Crystal record: K3MgCuBiO6 (C2)

K3MgCuBiO6 was modelled from Na3Mg2BiO6 (C2/m) by replacing Na by K, then replacing 50% of the Mg by Co in an ordered pattern, then replacing Co by Cu.

Method
The geometry is from HSE06 (our DFT code, 420 eV cutoff) under symmetry constraints. Values from r2SCAN (our DFT code) follow a separate relaxation.

Computing times, on virtual CPUs of a shared AMD EPYC server
Method | k-points | One run
HSE06 (our DFT code) | 4×4×3 | 1.9 min on 2 CPUs
r2SCAN (our DFT code) | 7×7×5 | 2.8 min on 2 CPUs
r2SCAN+rVV10 (our DFT code) | 7×7×5 | 2.5 min on 4 CPUs
MS1 (VASP) | 7×7×5 | not given
PBEsol+DMFT (w2dynamics) | 8×8×6 | not given
One run is the wall time to compute the 12-atom cell from scratch, at fixed geometry with those k-points, plus any analysis of its bands, orbitals and charges, which differs between methods. Semilocal runs correct the energies, forces and stresses of HSE06 (our DFT code) for a coarse k-mesh, and a single run's time leaves them out. DMFT's k-points and times are for primitive cells, which can have fewer atoms, and one run covers its bands and all the iterations of its loop.

A machine-learned potential finds that this structure, once disturbed, distorts and gains at least 12 meV per atom. Spin-orbit coupling is left out of the properties listed below, though the crystal holds Bi. The HSE06 k-mesh is coarse, which can put its gap about 0.05 eV off. Bulk K3MgCuBiO6 was computed with parallel spins. At its relaxed geometry under PBEsol, the lower of two antiparallel starts ends within 15 meV per magnetic atom, so the true order is left open. That test may not hold for HSE06, which finds much larger moments. A review of the runs doubts the spin moment per atom, band gap and formation energy from LDA (CP2K), as the run may have ended in a false, metastable or unconverged electronic or spin state.

Structure
The crystal is monoclinic (C2). Its primitive cell in extended XYZ format, in Å:
12
Lattice="2.7317 -4.9373 0.0252 2.7317 4.9373 0.0252 -1.7628 0 6.0476" pbc="T T T"
O 0.117 -0.053 4.206
O 3.583 -0.053 1.892
O 2.801 -1.535 4.181
O 0.856 1.605 2.039
O 0.9 -1.535 1.917
O 2.844 1.605 4.059
K 2.732 -4.892 0.025
K 2.732 -1.747 0.025
K 2.732 1.717 0.025
Cu 1.85 -3.31 3.049
Mg 1.85 3.288 3.049
Bi 1.85 -0.029 3.049

Properties
Property | Method and value
Band gap (eV) | HSE06 gives 2.88, r2SCAN gives 0.95
Formation energy (eV/atom) | HSE06 gives −1.359, r2SCAN gives −1.528
Spin moment per atom (μB) | HSE06 gives 0.08, r2SCAN gives 0.08
Volume per atom (Å³) | HSE06 gives 13.63, r2SCAN gives 13.63

Local-orbital LDA in the program CP2K disagrees on the band gap, giving 0.00 eV. Dynamical mean-field theory (PBEsol+DMFT in w2dynamics; U = 9.4 eV and J = 0.98 eV on Cu d; a static U of 8 eV on O p) describes the paramagnet at 600 K. Such results depend on U and J, and a gap is typically 0.6 eV off. The paramagnet is an insulator, whose states are 33% Cu d just below the gap and 3% just above. It has a gap of about 2.7 eV and unscreened d moments of up to 1.0 μB.

Stability
At 0 K, HSE06 finds it unstable, with imaginary vibration at the zone centre (down to 58i cm⁻¹).